Relaxed structures: Ni2PAs

Hydrostatic pressure was applied to Ni2PAs. The atoms and the lattice relaxed at each pressure.

Ni2PAs (C2/m), at 2 GPa, relaxed in PBEsol (GPAW):
{"group": "C2/m", "cell": {"a": 11.459, "b": 3.482, "c": 6.036, "beta": 121.16}, "sites": [["As", "4i", 0.1343, 0.5, 0.2956], ["Ni", "2a", 0, 0, 0], ["Ni", "2d", 0, 0.5, 0.5], ["Ni", "4i", 0.2447, 0.5, 0.7937], ["P", "4i", 0.1088, 0, 0.7776]]}

Ni2PAs (C2/m), at 4 GPa, relaxed in PBEsol (GPAW):
{"group": "C2/m", "cell": {"a": 11.418, "b": 3.47, "c": 6.011, "beta": 121.17}, "sites": [["As", "4i", 0.1344, 0.5, 0.296], ["Ni", "2a", 0, 0, 0], ["Ni", "2d", 0, 0.5, 0.5], ["Ni", "4i", 0.2447, 0.5, 0.7928], ["P", "4i", 0.1089, 0, 0.7775]]}

Ni2PAs (C2/m), at 6 GPa, relaxed in PBEsol (GPAW):
{"group": "C2/m", "cell": {"a": 11.379, "b": 3.46, "c": 5.988, "beta": 121.18}, "sites": [["As", "4i", 0.1345, 0.5, 0.2963], ["Ni", "2a", 0, 0, 0], ["Ni", "2d", 0, 0.5, 0.5], ["Ni", "4i", 0.2448, 0.5, 0.7921], ["P", "4i", 0.109, 0, 0.7774]]}

Ni2PAs (C2/m), at 8 GPa, relaxed in PBEsol (GPAW):
{"group": "C2/m", "cell": {"a": 11.341, "b": 3.449, "c": 5.966, "beta": 121.19}, "sites": [["As", "4i", 0.1346, 0.5, 0.2966], ["Ni", "2a", 0, 0, 0], ["Ni", "2d", 0, 0.5, 0.5], ["Ni", "4i", 0.2448, 0.5, 0.7915], ["P", "4i", 0.1091, 0, 0.7773]]}
